HfZrSnSiO8 (Pmm2)

HfZrSnSiO8 was built from HfSiO4 (I41/amd) by replacing 50% of the Si by Sn in an ordered pattern, then making a 2 + 2 superlattice of Hf and Zr (001) planes.

VASP relaxed the cell in r2SCAN, with PBE PAW potentials (O, Si, Zr_sv, Sn_d, Hf_pv), a 520 eV cutoff, Gaussian smearing of 0.02 eV. A copy was also relaxed with PBE (VASP) and the machine-learned potential MACE-MPA-0.

Computing times, on virtual CPUs of a shared server
Method | k-points | One run
r2SCAN (VASP) | 3×3×3 | not given
r2SCAN (GPAW) | 3×3×3 | 10 min on 8 CPUs
PBE (VASP) | 3×3×3 | not given
revTPSS (VASP) | 3×3×3 | not given
MACE-MPA-0 | n/a | under 1 s on 1 CPU
One run is the wall time to compute the 24-atom cell from scratch, at fixed geometry with those k-points, plus any analysis of its bands, orbitals and charges, which differs between methods.

Property | Method and value
Band gap (eV) | r2SCAN gives 4.18, PBE gives 3.38
Formation energy (eV/atom) | r2SCAN gives −3.014, PBE gives −2.723, MACE-MPA-0 gives −2.865
Volume per atom (Å³) | r2SCAN gives 12.00, PBE gives 12.29, MACE-MPA-0 gives 12.45
Bulk modulus (GPa) | MACE-MPA-0 gives 195

In r2SCAN the gap is nearly direct in this ordered cell; the valence edge is mainly O p; the conduction edge is mainly O p, Sn s and O s.

At 0 K, MACE-MPA-0 finds no imaginary vibration at the zone centre.

The crystal is orthorhombic (Pmm2). Its primitive cell in extended XYZ format, in Å:
24
Lattice="0 0 6.3898 6.7115 0 0 0 6.714 0" pbc="T T T"
O 0 1.219 2.101
O 3.356 4.582 5.285
O 2.059 0 0.194
O 5.388 3.357 3.405
O 4.652 0 0.194
O 1.324 3.357 3.405
O 0 5.495 2.101
O 3.356 2.132 5.285
O 4.566 3.357 1.107
O 1.228 0 4.294
O 3.356 5.402 2.999
O 0 2.051 6.182
O 3.356 1.312 2.999
O 0 4.663 6.182
O 2.145 3.357 1.107
O 5.483 0 4.294
Sn 3.356 0 1.604
Sn 0 3.357 4.785
Si 3.356 3.357 6.38
Si 0 0 3.203
Zr 0 0 0.004
Zr 0 3.357 1.598
Hf 3.356 3.357 3.174
Hf 3.356 0 4.794